LiY2FeO6 (R-3)

This crystal was derived from LiLa2FeO6 (R-3) by replacing La by Y.

We optimised the atoms and lattice with plane-wave HSE06 in our DFT code, keeping the symmetry. For comparison we relaxed it with r2SCAN (our DFT code) and the machine-learned potential PET-OMat-S.

Computing times, on virtual CPUs of a shared AMD EPYC server
Method | k-points | One run
HSE06 (our DFT code) | 6×6×6 | 2.4 min on 4 CPUs
r2SCAN (our DFT code) | 6×6×6 | 55 s on 1 CPU
r2SCAN+rVV10 (our DFT code) | 6×6×6 | 38 s on 1 CPU
TASK (VASP) | 6×6×6 | not given
HISS (our DFT code) | 3×3×3 | 54 s on 1 CPU
PET-OMat-S | n/a | under 1 s on 1 CPU
One run is the wall time to compute the 10-atom cell from scratch, at fixed geometry with those k-points, plus any analysis of its bands, orbitals and charges, which differs between methods. Semilocal runs correct the energies, forces and stresses of HISS (our DFT code) for a coarse k-mesh, and a single run's time leaves them out.

Bulk LiY2FeO6 was computed with parallel spins. At its relaxed geometry under PBEsol, the lower of two antiparallel starts ends about 20 meV per magnetic atom lower, so the moment, gap and stability given are not the ground state's.

The crystal is trigonal (R-3). Its primitive cell in POSCAR format:
LiY2FeO6
1.0
2.6787 1.5466 4.1553
-2.6787 1.5466 4.1553
0 -3.0931 4.1553
Li O Fe Y
1 6 1 2
Direct
0 0 0
0.2743 0.6525 0.822
0.7257 0.3475 0.178
0.822 0.2743 0.6525
0.178 0.7257 0.3475
0.6525 0.822 0.2743
0.3475 0.178 0.7257
0.5 0.5 0.5
0.2541 0.2541 0.2541
0.7459 0.7459 0.7459

Band gap (eV): HSE06 gives 2.56, r2SCAN gives 1.14
Formation energy (eV/atom): HSE06 gives −2.521, r2SCAN gives −2.749
Spin moment per atom (μB): HSE06 gives 0.30, r2SCAN gives 0.30
Volume per atom (Å³): HSE06 gives 10.33, r2SCAN gives 10.32, PET-OMat-S gives 10.78
Bulk modulus (GPa): PET-OMat-S gives 97

The hybrid HISS in our DFT code disagrees on the bulk modulus, giving 131 GPa. PBEsol in our DFT code disagrees on the bulk modulus, giving 129 GPa. PBEsol+DMFT in the program w2dynamics has no result, as its self-consistent loop didn't settle.

At 0 K, PBEsol in our DFT code finds no imaginary vibration at the zone centre.